Relaxed structures: GaAl3P3Sb

A uniaxial stress strained GaAl3P3Sb along [010]. Positive strain is tensile. Indices refer to the conventional cell of the ordered crystal (Cm). The atoms and the rest of the lattice relaxed, so that the only stress is the imposed one.

GaAl3P3Sb (Cm), relaxed in PBEsol (our DFT code):
{"group": "Cm", "cell": {"a": 14.766, "b": 3.976, "c": 6.872, "beta": 117.65}, "sites": [["Al", "2a", 0.0129, 0.5, 0.8442], ["Al", "2a", 0.2374, 0.5, 0.384], ["Al", "2a", 0.2501, 0, 0.9337], ["Ga", "2a", 0.4984, 0.5, 0.3366], ["P", "2a", 0.056, 0.5, 0.2259], ["P", "2a", 0.068, 0, 0.7351], ["P", "2a", 0.3126, 0.5, 0.1472], ["Sb", "2a", 0.3146, 0, 0.6434]]}

GaAl3P3Sb (Cm), relaxed in r2SCAN-L (VASP):
{"group": "Cm", "cell": {"a": 14.78, "b": 3.975, "c": 6.878, "beta": 117.58}, "sites": [["Al", "2a", 0.0125, 0.5, 0.8426], ["Al", "2a", 0.2378, 0.5, 0.3857], ["Al", "2a", 0.2499, 0, 0.9346], ["Ga", "2a", 0.4982, 0.5, 0.3351], ["P", "2a", 0.057, 0.5, 0.224], ["P", "2a", 0.0683, 0, 0.7358], ["P", "2a", 0.3118, 0.5, 0.1475], ["Sb", "2a", 0.3145, 0, 0.6447]]}

GaAl3P3Sb (Cm), relaxed in HISS (our DFT code):
{"group": "Cm", "cell": {"a": 14.746, "b": 3.963, "c": 6.866, "beta": 117.66}, "sites": [["Al", "2a", 0.0122, 0.5, 0.8432], ["Al", "2a", 0.2383, 0.5, 0.3856], ["Al", "2a", 0.2496, 0, 0.9334], ["Ga", "2a", 0.4987, 0.5, 0.336], ["P", "2a", 0.0569, 0.5, 0.2256], ["P", "2a", 0.0676, 0, 0.7344], ["P", "2a", 0.3126, 0.5, 0.1476], ["Sb", "2a", 0.3142, 0, 0.6442]]}

GaAl3P3Sb (Cm), relaxed in LDA (CP2K):
{"group": "Cm", "cell": {"a": 14.661, "b": 3.945, "c": 6.817, "beta": 117.63}, "sites": [["Al", "2a", 0.0122, 0.5, 0.8434], ["Al", "2a", 0.2381, 0.5, 0.3854], ["Al", "2a", 0.25, 0, 0.9331], ["Ga", "2a", 0.4984, 0.5, 0.3364], ["P", "2a", 0.0567, 0.5, 0.2259], ["P", "2a", 0.0679, 0, 0.7354], ["P", "2a", 0.3125, 0.5, 0.1471], ["Sb", "2a", 0.3143, 0, 0.6432]]}

GaAl3P3Sb (Cm), -1% uniaxial strain along [010], relaxed in HSE06 (our DFT code):
{"group": "Cm", "cell": {"a": 14.829, "b": 3.944, "c": 6.915, "beta": 117.71}, "sites": [["Al", "2a", 0.0121, 0.5, 0.8431], ["Al", "2a", 0.2381, 0.5, 0.3852], ["Al", "2a", 0.2493, 0, 0.9333], ["Ga", "2a", 0.4987, 0.5, 0.3357], ["P", "2a", 0.0572, 0.5, 0.2241], ["P", "2a", 0.0678, 0, 0.7339], ["P", "2a", 0.3124, 0.5, 0.1487], ["Sb", "2a", 0.3144, 0, 0.6461]]}

GaAl3P3Sb (Cm), -1% uniaxial strain along [010], relaxed in PBEsol (our DFT code):
{"group": "Cm", "cell": {"a": 14.797, "b": 3.936, "c": 6.895, "beta": 117.7}, "sites": [["Al", "2a", 0.0126, 0.5, 0.8435], ["Al", "2a", 0.2373, 0.5, 0.3839], ["Al", "2a", 0.2498, 0, 0.9337], ["Ga", "2a", 0.4983, 0.5, 0.3361], ["P", "2a", 0.0562, 0.5, 0.2244], ["P", "2a", 0.0681, 0, 0.7335], ["P", "2a", 0.3129, 0.5, 0.1493], ["Sb", "2a", 0.3148, 0, 0.6456]]}

GaAl3P3Sb (Cm), -1% uniaxial strain along [010], relaxed in r2SCAN (our DFT code):
{"group": "Cm", "cell": {"a": 14.837, "b": 3.944, "c": 6.914, "beta": 117.67}, "sites": [["Al", "2a", 0.012, 0.5, 0.8429], ["Al", "2a", 0.238, 0.5, 0.385], ["Al", "2a", 0.2494, 0, 0.9333], ["Ga", "2a", 0.4985, 0.5, 0.3357], ["P", "2a", 0.0571, 0.5, 0.2243], ["P", "2a", 0.0679, 0, 0.7339], ["P", "2a", 0.3126, 0.5, 0.1489], ["Sb", "2a", 0.3145, 0, 0.646]]}

GaAl3P3Sb (Cm), -1% uniaxial strain along [010], relaxed in r2SCAN-L (VASP):
{"group": "Cm", "cell": {"a": 14.806, "b": 3.935, "c": 6.898, "beta": 117.65}, "sites": [["Al", "2a", 0.0122, 0.5, 0.8414], ["Al", "2a", 0.2377, 0.5, 0.3859], ["Al", "2a", 0.2495, 0, 0.9354], ["Ga", "2a", 0.4984, 0.5, 0.334], ["P", "2a", 0.0572, 0.5, 0.2221], ["P", "2a", 0.0683, 0, 0.7338], ["P", "2a", 0.3121, 0.5, 0.1499], ["Sb", "2a", 0.3146, 0, 0.6475]]}

GaAl3P3Sb (Cm), -1% uniaxial strain along [010], relaxed in HISS (our DFT code):
{"group": "Cm", "cell": {"a": 14.773, "b": 3.924, "c": 6.887, "beta": 117.7}, "sites": [["Al", "2a", 0.0119, 0.5, 0.8427], ["Al", "2a", 0.2381, 0.5, 0.3854], ["Al", "2a", 0.2494, 0, 0.9333], ["Ga", "2a", 0.4987, 0.5, 0.3357], ["P", "2a", 0.057, 0.5, 0.2244], ["P", "2a", 0.0677, 0, 0.7331], ["P", "2a", 0.3128, 0.5, 0.1494], ["Sb", "2a", 0.3144, 0, 0.6462]]}

GaAl3P3Sb (Cm), -1% uniaxial strain along [010], relaxed in LDA (CP2K):
{"group": "Cm", "cell": {"a": 14.69, "b": 3.905, "c": 6.839, "beta": 117.68}, "sites": [["Al", "2a", 0.0119, 0.5, 0.8427], ["Al", "2a", 0.2379, 0.5, 0.3852], ["Al", "2a", 0.2498, 0, 0.9331], ["Ga", "2a", 0.4984, 0.5, 0.336], ["P", "2a", 0.0568, 0.5, 0.2246], ["P", "2a", 0.068, 0, 0.7339], ["P", "2a", 0.3128, 0.5, 0.1491], ["Sb", "2a", 0.3144, 0, 0.6453]]}

GaAl3P3Sb (Cm), -2% uniaxial strain along [010], relaxed in HSE06 (our DFT code):
{"group": "Cm", "cell": {"a": 14.857, "b": 3.904, "c": 6.937, "beta": 117.75}, "sites": [["Al", "2a", 0.0118, 0.5, 0.8425], ["Al", "2a", 0.238, 0.5, 0.385], ["Al", "2a", 0.2491, 0, 0.9332], ["Ga", "2a", 0.4986, 0.5, 0.3353], ["P", "2a", 0.0573, 0.5, 0.2228], ["P", "2a", 0.0679, 0, 0.7324], ["P", "2a", 0.3127, 0.5, 0.1506], ["Sb", "2a", 0.3146, 0, 0.6482]]}

GaAl3P3Sb (Cm), -2% uniaxial strain along [010], relaxed in PBEsol (our DFT code):
{"group": "Cm", "cell": {"a": 14.827, "b": 3.896, "c": 6.918, "beta": 117.75}, "sites": [["Al", "2a", 0.0123, 0.5, 0.8428], ["Al", "2a", 0.2371, 0.5, 0.3838], ["Al", "2a", 0.2496, 0, 0.9337], ["Ga", "2a", 0.4983, 0.5, 0.3357], ["P", "2a", 0.0563, 0.5, 0.223], ["P", "2a", 0.0683, 0, 0.7319], ["P", "2a", 0.3132, 0.5, 0.1513], ["Sb", "2a", 0.3149, 0, 0.6479]]}

GaAl3P3Sb (Cm), -2% uniaxial strain along [010], relaxed in r2SCAN (our DFT code):
{"group": "Cm", "cell": {"a": 14.865, "b": 3.904, "c": 6.935, "beta": 117.72}, "sites": [["Al", "2a", 0.0118, 0.5, 0.8423], ["Al", "2a", 0.2378, 0.5, 0.3849], ["Al", "2a", 0.2492, 0, 0.9334], ["Ga", "2a", 0.4985, 0.5, 0.3352], ["P", "2a", 0.0572, 0.5, 0.223], ["P", "2a", 0.068, 0, 0.7323], ["P", "2a", 0.3129, 0.5, 0.1508], ["Sb", "2a", 0.3146, 0, 0.6481]]}

GaAl3P3Sb (Cm), -2% uniaxial strain along [010], relaxed in r2SCAN-L (VASP):
{"group": "Cm", "cell": {"a": 14.84, "b": 3.895, "c": 6.922, "beta": 117.71}, "sites": [["Al", "2a", 0.0118, 0.5, 0.8408], ["Al", "2a", 0.2378, 0.5, 0.386], ["Al", "2a", 0.2488, 0, 0.9354], ["Ga", "2a", 0.4986, 0.5, 0.3333], ["P", "2a", 0.0576, 0.5, 0.2209], ["P", "2a", 0.0682, 0, 0.7321], ["P", "2a", 0.3125, 0.5, 0.1516], ["Sb", "2a", 0.3147, 0, 0.65]]}

GaAl3P3Sb (Cm), -2% uniaxial strain along [010], relaxed in HISS (our DFT code):
{"group": "Cm", "cell": {"a": 14.801, "b": 3.884, "c": 6.909, "beta": 117.75}, "sites": [["Al", "2a", 0.0117, 0.5, 0.8422], ["Al", "2a", 0.2379, 0.5, 0.3852], ["Al", "2a", 0.2492, 0, 0.9333], ["Ga", "2a", 0.4986, 0.5, 0.3353], ["P", "2a", 0.0571, 0.5, 0.2231], ["P", "2a", 0.0679, 0, 0.7317], ["P", "2a", 0.3131, 0.5, 0.1512], ["Sb", "2a", 0.3145, 0, 0.6482]]}

GaAl3P3Sb (Cm), -2% uniaxial strain along [010], relaxed in LDA (CP2K):
{"group": "Cm", "cell": {"a": 14.718, "b": 3.866, "c": 6.86, "beta": 117.72}, "sites": [["Al", "2a", 0.0116, 0.5, 0.8422], ["Al", "2a", 0.2377, 0.5, 0.385], ["Al", "2a", 0.2495, 0, 0.9331], ["Ga", "2a", 0.4983, 0.5, 0.3357], ["P", "2a", 0.057, 0.5, 0.2232], ["P", "2a", 0.0682, 0, 0.7325], ["P", "2a", 0.313, 0.5, 0.151], ["Sb", "2a", 0.3146, 0, 0.6474]]}

GaAl3P3Sb (Cm), -3% uniaxial strain along [010], relaxed in HSE06 (our DFT code):
{"group": "Cm", "cell": {"a": 14.884, "b": 3.864, "c": 6.958, "beta": 117.79}, "sites": [["Al", "2a", 0.0116, 0.5, 0.842], ["Al", "2a", 0.2378, 0.5, 0.3848], ["Al", "2a", 0.2489, 0, 0.9331], ["Ga", "2a", 0.4986, 0.5, 0.335], ["P", "2a", 0.0574, 0.5, 0.2215], ["P", "2a", 0.0681, 0, 0.731], ["P", "2a", 0.313, 0.5, 0.1524], ["Sb", "2a", 0.3148, 0, 0.6501]]}

GaAl3P3Sb (Cm), -3% uniaxial strain along [010], relaxed in PBEsol (our DFT code):
{"group": "Cm", "cell": {"a": 14.857, "b": 3.856, "c": 6.94, "beta": 117.79}, "sites": [["Al", "2a", 0.0121, 0.5, 0.8423], ["Al", "2a", 0.2369, 0.5, 0.3836], ["Al", "2a", 0.2493, 0, 0.9336], ["Ga", "2a", 0.4982, 0.5, 0.3352], ["P", "2a", 0.0565, 0.5, 0.2216], ["P", "2a", 0.0684, 0, 0.7303], ["P", "2a", 0.3135, 0.5, 0.1533], ["Sb", "2a", 0.3151, 0, 0.6501]]}

GaAl3P3Sb (Cm), -3% uniaxial strain along [010], relaxed in r2SCAN (our DFT code):
{"group": "Cm", "cell": {"a": 14.892, "b": 3.864, "c": 6.957, "beta": 117.77}, "sites": [["Al", "2a", 0.0115, 0.5, 0.8418], ["Al", "2a", 0.2377, 0.5, 0.3846], ["Al", "2a", 0.2489, 0, 0.9333], ["Ga", "2a", 0.4984, 0.5, 0.3349], ["P", "2a", 0.0574, 0.5, 0.2218], ["P", "2a", 0.0682, 0, 0.731], ["P", "2a", 0.3131, 0.5, 0.1525], ["Sb", "2a", 0.3148, 0, 0.6502]]}

GaAl3P3Sb (Cm), -3% uniaxial strain along [010], relaxed in r2SCAN-L (VASP):
{"group": "Cm", "cell": {"a": 14.869, "b": 3.855, "c": 6.944, "beta": 117.75}, "sites": [["Al", "2a", 0.0115, 0.5, 0.8407], ["Al", "2a", 0.2378, 0.5, 0.3856], ["Al", "2a", 0.2484, 0, 0.9349], ["Ga", "2a", 0.4985, 0.5, 0.3332], ["P", "2a", 0.0579, 0.5, 0.22], ["P", "2a", 0.0683, 0, 0.7307], ["P", "2a", 0.3127, 0.5, 0.1531], ["Sb", "2a", 0.3148, 0, 0.6519]]}

GaAl3P3Sb (Cm), -3% uniaxial strain along [010], relaxed in HISS (our DFT code):
{"group": "Cm", "cell": {"a": 14.828, "b": 3.844, "c": 6.929, "beta": 117.79}, "sites": [["Al", "2a", 0.0114, 0.5, 0.8417], ["Al", "2a", 0.2378, 0.5, 0.3849], ["Al", "2a", 0.249, 0, 0.9331], ["Ga", "2a", 0.4986, 0.5, 0.335], ["P", "2a", 0.0573, 0.5, 0.2219], ["P", "2a", 0.068, 0, 0.7303], ["P", "2a", 0.3133, 0.5, 0.1529], ["Sb", "2a", 0.3147, 0, 0.6501]]}

GaAl3P3Sb (Cm), -3% uniaxial strain along [010], relaxed in LDA (CP2K):
{"group": "Cm", "cell": {"a": 14.746, "b": 3.826, "c": 6.882, "beta": 117.77}, "sites": [["Al", "2a", 0.0113, 0.5, 0.8416], ["Al", "2a", 0.2376, 0.5, 0.3848], ["Al", "2a", 0.2493, 0, 0.933], ["Ga", "2a", 0.4983, 0.5, 0.3353], ["P", "2a", 0.0571, 0.5, 0.2219], ["P", "2a", 0.0684, 0, 0.731], ["P", "2a", 0.3133, 0.5, 0.1528], ["Sb", "2a", 0.3148, 0, 0.6495]]}

GaAl3P3Sb (Cm), -3% uniaxial strain along [010], other dimensions held, relaxed in HSE06 (our DFT code):
{"group": "Cm", "cell": {"a": 14.8, "b": 3.864, "c": 6.893, "beta": 117.66}, "sites": [["Al", "2a", 0.0118, 0.5, 0.8423], ["Al", "2a", 0.2373, 0.5, 0.3843], ["Al", "2a", 0.2491, 0, 0.9333], ["Ga", "2a", 0.4984, 0.5, 0.3354], ["P", "2a", 0.0571, 0.5, 0.2224], ["P", "2a", 0.0682, 0, 0.7318], ["P", "2a", 0.3131, 0.5, 0.1516], ["Sb", "2a", 0.315, 0, 0.6489]]}

GaAl3P3Sb (Cm), -3% uniaxial strain along [010], other dimensions held, relaxed in PBEsol (our DFT code):
{"group": "Cm", "cell": {"a": 14.766, "b": 3.856, "c": 6.872, "beta": 117.65}, "sites": [["Al", "2a", 0.0124, 0.5, 0.8427], ["Al", "2a", 0.2364, 0.5, 0.3831], ["Al", "2a", 0.2496, 0, 0.9337], ["Ga", "2a", 0.498, 0.5, 0.3358], ["P", "2a", 0.056, 0.5, 0.2226], ["P", "2a", 0.0687, 0, 0.7313], ["P", "2a", 0.3135, 0.5, 0.1524], ["Sb", "2a", 0.3154, 0, 0.6485]]}

GaAl3P3Sb (Cm), -3% uniaxial strain along [010], other dimensions held, relaxed in r2SCAN (our DFT code):
{"group": "Cm", "cell": {"a": 14.811, "b": 3.864, "c": 6.893, "beta": 117.63}, "sites": [["Al", "2a", 0.0118, 0.5, 0.8422], ["Al", "2a", 0.2372, 0.5, 0.3841], ["Al", "2a", 0.2491, 0, 0.9333], ["Ga", "2a", 0.4982, 0.5, 0.3353], ["P", "2a", 0.057, 0.5, 0.2227], ["P", "2a", 0.0683, 0, 0.7317], ["P", "2a", 0.3132, 0.5, 0.1517], ["Sb", "2a", 0.3151, 0, 0.6489]]}

GaAl3P3Sb (Cm), -3% uniaxial strain along [010], other dimensions held, relaxed in r2SCAN-L (VASP):
{"group": "Cm", "cell": {"a": 14.779, "b": 3.855, "c": 6.878, "beta": 117.58}, "sites": [["Al", "2a", 0.0121, 0.5, 0.8414], ["Al", "2a", 0.2373, 0.5, 0.3852], ["Al", "2a", 0.2487, 0, 0.9347], ["Ga", "2a", 0.498, 0.5, 0.3336], ["P", "2a", 0.0575, 0.5, 0.2211], ["P", "2a", 0.0685, 0, 0.7315], ["P", "2a", 0.3126, 0.5, 0.152], ["Sb", "2a", 0.3153, 0, 0.6506]]}

GaAl3P3Sb (Cm), -3% uniaxial strain along [010], other dimensions held, relaxed in HISS (our DFT code):
{"group": "Cm", "cell": {"a": 14.746, "b": 3.844, "c": 6.866, "beta": 117.66}, "sites": [["Al", "2a", 0.0116, 0.5, 0.842], ["Al", "2a", 0.2374, 0.5, 0.3845], ["Al", "2a", 0.2491, 0, 0.9332], ["Ga", "2a", 0.4984, 0.5, 0.3354], ["P", "2a", 0.057, 0.5, 0.2228], ["P", "2a", 0.0682, 0, 0.7311], ["P", "2a", 0.3134, 0.5, 0.1521], ["Sb", "2a", 0.315, 0, 0.6489]]}

GaAl3P3Sb (Cm), -3% uniaxial strain along [010], other dimensions held, relaxed in LDA (CP2K):
{"group": "Cm", "cell": {"a": 14.661, "b": 3.826, "c": 6.817, "beta": 117.63}, "sites": [["Al", "2a", 0.0116, 0.5, 0.842], ["Al", "2a", 0.2371, 0.5, 0.3843], ["Al", "2a", 0.2495, 0, 0.9331], ["Ga", "2a", 0.498, 0.5, 0.3357], ["P", "2a", 0.0568, 0.5, 0.2228], ["P", "2a", 0.0686, 0, 0.7319], ["P", "2a", 0.3134, 0.5, 0.152], ["Sb", "2a", 0.315, 0, 0.6482]]}
